Relaxed structures: SnGe9

A uniaxial stress strained SnGe9 along [001]. Positive strain is tensile. The atoms and the rest of the lattice relaxed, so that the only stress is the imposed one.

SnGe9 (Imm2), relaxed in PBEsol (VASP):
{"group": "Imm2", "cell": {"a": 4.071, "b": 20.37, "c": 5.762}, "sites": [["Ge", "2b", 0, 0.5, 0.7792], ["Ge", "4d", 0, 0.1066, 0.743], ["Ge", "4d", 0, 0.203, 0.9986], ["Ge", "4d", 0, 0.3002, 0.7432], ["Ge", "4d", 0, 0.397, 0.0005], ["Sn", "2a", 0, 0, 0.0003]]}

SnGe9 (Imm2), -0.8% uniaxial strain along [001], relaxed in PBEsol (VASP):
{"group": "Imm2", "cell": {"a": 4.081, "b": 20.416, "c": 5.716}, "sites": [["Ge", "2b", 0, 0.5, 0.7792], ["Ge", "4d", 0, 0.1066, 0.743], ["Ge", "4d", 0, 0.2031, 0.9987], ["Ge", "4d", 0, 0.3003, 0.7431], ["Ge", "4d", 0, 0.397, 0.0005], ["Sn", "2a", 0, 0, 0.0002]]}

SnGe9 (Imm2), -0.8% uniaxial strain along [001], relaxed in LDA (SIESTA):
{"group": "Imm2", "cell": {"a": 4.073, "b": 20.371, "c": 5.701}, "sites": [["Ge", "2b", 0, 0.5, 0.778], ["Ge", "4d", 0, 0.1064, 0.7433], ["Ge", "4d", 0, 0.203, 0.9987], ["Ge", "4d", 0, 0.3002, 0.7432], ["Ge", "4d", 0, 0.3971, 0.0006], ["Sn", "2a", 0, 0, 0.0003]]}

SnGe9 (Imm2), +0.8% uniaxial strain along [001], relaxed in PBEsol (VASP):
{"group": "Imm2", "cell": {"a": 4.062, "b": 20.327, "c": 5.808}, "sites": [["Ge", "2b", 0, 0.5, 0.7792], ["Ge", "4d", 0, 0.1066, 0.743], ["Ge", "4d", 0, 0.203, 0.9985], ["Ge", "4d", 0, 0.3002, 0.7432], ["Ge", "4d", 0, 0.3969, 0.0004], ["Sn", "2a", 0, 0, 0.0004]]}

SnGe9 (Imm2), +0.8% uniaxial strain along [001], relaxed in LDA (SIESTA):
{"group": "Imm2", "cell": {"a": 4.053, "b": 20.279, "c": 5.793}, "sites": [["Ge", "2b", 0, 0.5, 0.778], ["Ge", "4d", 0, 0.1063, 0.7433], ["Ge", "4d", 0, 0.2029, 0.9986], ["Ge", "4d", 0, 0.3002, 0.7433], ["Ge", "4d", 0, 0.397, 0.0005], ["Sn", "2a", 0, 0, 0.0006]]}

SnGe9 (Imm2), +1.6% uniaxial strain along [001], relaxed in PBEsol (VASP):
{"group": "Imm2", "cell": {"a": 4.053, "b": 20.285, "c": 5.854}, "sites": [["Ge", "2b", 0, 0.5, 0.2208], ["Ge", "4d", 0, 0.1065, 0.257], ["Ge", "4d", 0, 0.2029, 0.0015], ["Ge", "4d", 0, 0.3002, 0.2567], ["Ge", "4d", 0, 0.3969, 0.9996], ["Sn", "2a", 0, 0, 0.9995]]}

SnGe9 (Imm2), +1.6% uniaxial strain along [001], relaxed in LDA (SIESTA):
{"group": "Imm2", "cell": {"a": 4.044, "b": 20.236, "c": 5.839}, "sites": [["Ge", "2b", 0, 0.5, 0.7781], ["Ge", "4d", 0, 0.1063, 0.7433], ["Ge", "4d", 0, 0.2029, 0.9985], ["Ge", "4d", 0, 0.3002, 0.7433], ["Ge", "4d", 0, 0.3969, 0.0005], ["Sn", "2a", 0, 0, 0.0007]]}

SnGe9 (Imm2), +1.6% uniaxial strain along [001], other dimensions held, relaxed in PBEsol (VASP):
{"group": "Imm2", "cell": {"a": 4.071, "b": 20.37, "c": 5.854}, "sites": [["Ge", "2b", 0, 0.5, 0.779], ["Ge", "4d", 0, 0.1065, 0.743], ["Ge", "4d", 0, 0.2029, 0.9985], ["Ge", "4d", 0, 0.3002, 0.7433], ["Ge", "4d", 0, 0.3969, 0.0004], ["Sn", "2a", 0, 0, 0.0006]]}

SnGe9 (Imm2), +1.6% uniaxial strain along [001], other dimensions held, relaxed in LDA (SIESTA):
{"group": "Imm2", "cell": {"a": 4.063, "b": 20.324, "c": 5.839}, "sites": [["Ge", "2b", 0, 0.5, 0.2221], ["Ge", "4d", 0, 0.1063, 0.2567], ["Ge", "4d", 0, 0.2029, 0.0015], ["Ge", "4d", 0, 0.3001, 0.2566], ["Ge", "4d", 0, 0.397, 0.9995], ["Sn", "2a", 0, 0, 0.9992]]}
